Orthorhombic Al3Si5N9O from first principles

This crystal was modelled from Y3Si5N9O (Pbcm) by replacing Y by Al.

Method
Structure relaxed by HSE06 in our DFT code. Relaxed separately: r2SCAN (our DFT code) and the machine-learned potential SevenNet-0.

Computing times, on virtual CPUs of a shared AMD EPYC server
Method | k-points | One run
HSE06 (our DFT code) | 4×1×2 | 1.9 min on 4 CPUs
HSE06 (VASP) | 3×1×2 | not given
r2SCAN (our DFT code) | 4×1×2 | 1.8 min on 2 CPUs
MGGAC (VASP) | 4×1×2 | not given
r2SCAN (our DFT code, second run) | 4×1×2 | 39 s on 2 CPUs
B3PW91 (VASP) | 2×1×1 | not given
SevenNet-0 | n/a | 1.8 s on 1 CPU
One run is the wall time to compute the 72-atom cell from scratch, at fixed geometry with those k-points, plus any analysis of its bands, orbitals and charges, which differs between methods. Semilocal runs correct the energies, forces and stresses of HSE06 (VASP) for a coarse k-mesh, and a single run's time leaves them out.

A machine-learned potential finds that this structure, once disturbed, distorts and gains at least 83 meV per atom.

Properties
Property | HSE06 | r2SCAN | SevenNet-0
Band gap (eV) | 2.56 | 1.88 | n/a
Formation energy (eV/atom) | −1.138 | −1.247 | −1.137
Volume per atom (Å³) | 10.19 | 10.24 | 10.46
Harmonic-mean electron mass (m_e) | n/a | 0.354 | n/a
Harmonic-mean hole mass (m_e) | n/a | 1.31 | n/a
Highest TO phonon at Γ (cm⁻¹) | n/a | n/a | 1248

In HSE06 the gap is indirect; the conduction edge is mainly Al s and N s.

Stability
At 0 K, PBEsol in our DFT code finds it unstable, with imaginary vibration at the zone centre (down to 275i cm⁻¹).

Structure
The crystal is orthorhombic, Pbcm (No. 57), with a = 4.711 Å, b = 15.822 Å, c = 9.844 Å. Its sites are N 8e (0.017, 0.8258, 0.061), 4d (0.019, 0.9492, 1/4), 4d (0.496, 0.0685, 1/4), 8e (0.488, 0.4149, 0.108), 4a (0, 0, 0), 8e (0.463, 0.2129, 0.118); O 4d (0.037, 0.6732, 1/4); Si 4d (0.308, 0.1598, 1/4), 8e (0.131, 0.4249, 0.101), 4d (0.623, 0.4658, 1/4), 4c (0.218, 1/4, 0); Al 8e (0.687, 0.1187, 0.049), 4d (0.748, 0.2722, 1/4).